CoVO2F4 (P31)

The starting structure is that of VOF2 (P31), with the V on one of its sites replaced by Co.

Method
VASP relaxed the atoms and the lattice in PBE+U, with PBE PAW potentials (O, F, V_pv, Co), a 520 eV cutoff, Gaussian smearing of 0.05 eV, U = 3.25 eV on V d, U = 3.32 eV on Co d and 5×5×2 k-points along the computed cell's own vectors. r2SCAN was run once at that geometry, with no U, from the same starting spins. The spins are collinear and spin–orbit coupling is left out, so no moment has an orbital part. An atom's moment is the part within a sphere round it, so the atoms' moments needn't add up to the cell's. In a test, such moments on V to Ni lay typically 0.2 to 0.4 μB from measured ordered moments. In a test, a search of spin orders like the one below ended with antiparallel spins for three in four known antiferromagnets, and with parallel ones for seven in eight ferromagnets.

Computing times, on virtual CPUs of a shared Intel Xeon server
Method | k-points | Work | Runs | Total CPU time
PBE+U (VASP) | 5×5×2 | 1 cell of 24 atoms, relaxed | 14 | 25 h
r2SCAN (VASP) | 5×5×2 | 1 cell of 24 atoms, fixed geometry | 1 | 14 h
A total includes any relaxation, mostly from another method's geometry, and further runs for band edges, spin states, other properties or references, whose cells and meshes can differ.

The PBE+U formation energy is against the pure elements, each relaxed by the same method but with no U on V or Co. It includes the fitted corrections of Wang et al. (2021) that the Materials Project uses: −0.687 eV for each O, −0.462 eV for each F, −1.700 eV for each V and −1.638 eV for each Co. In a test on known compounds, such values lay typically 0.05 eV per atom from measured enthalpies, and over 0.18 in one case of ten. It doesn't show whether the crystal is stable against other compounds.

Results
Property | Method and value
Net spin moment of the 24-atom cell | PBE+U gives 4.00 μB, r2SCAN gives 4.00 μB
Formation energy | PBE+U gives −2.296 eV/atom
Volume | PBE+U gives 13.49 Å³ per atom

In PBE+U the state given has antiparallel spins that don't cancel, and a gap at the computed k-points. Its spins started with sizes of 0.6 μB on Co. The crystal was first relaxed from a start with parallel spins, and one other pattern of signs was then tried at that geometry. That lay 14 meV per atom of Co below the first state, so it was relaxed in its turn and is the one given. The first had parallel spins, with a net moment of 12.00 μB for this cell. An order that wasn't tried may lie lower. The relaxation kept the symmetry of the atoms and their starting spins. Any distortions of under 0.02 Å were then averaged out.

Structure
The crystal is trigonal (P31). Its 24-atom cell in extended XYZ format, in Å:
24
Lattice="5.3108 0 0 -2.6554 4.5993 0 0 0 13.2585" pbc="T T T"
O 2.151 2.687 12.246
O 1.909 0.519 3.407
O 3.907 1.393 7.827
O 0.67 3.026 9.866
O -0.37 2.506 5.446
O -0.3 3.667 1.027
F 5.112 0.343 9.933
F 2.571 0.926 10.011
F 2.172 1.909 5.591
F 2.458 4.256 1.094
F 2.121 3.503 7.759
F 4.629 1.011 3.339
F 1.217 0.085 12.178
F 1.157 2.986 3.381
F 0.396 0.001 5.514
F 3.223 1.764 1.172
F -0.648 2.104 12.22
F -0.509 4.109 7.8
V 3.435 3.157 13.191
V 3.672 0.046 8.771
V 0.86 1.396 4.352
Co -1.609 2.92 6.535
Co 0.931 1.746 10.954
Co 0.678 4.533 2.115

Spin moments in μB, in the same order of atoms:
PBE+U: 0.03 −0.03 0.06 0.54 0.52 −0.52 0.04 0.04 0.04 −0.03 0.03 −0.01 0.02 −0.02 0.04 −0.04 0.02 0.04 −0.03 0.09 0.03 3.00 2.99 −2.99
r2SCAN: 0.05 −0.05 0.10 0.62 0.60 −0.60 0.04 0.04 0.04 −0.04 0.03 −0.01 0.01 −0.02 0.04 −0.04 0.02 0.04 −0.02 0.02 0.02 2.93 2.92 −2.92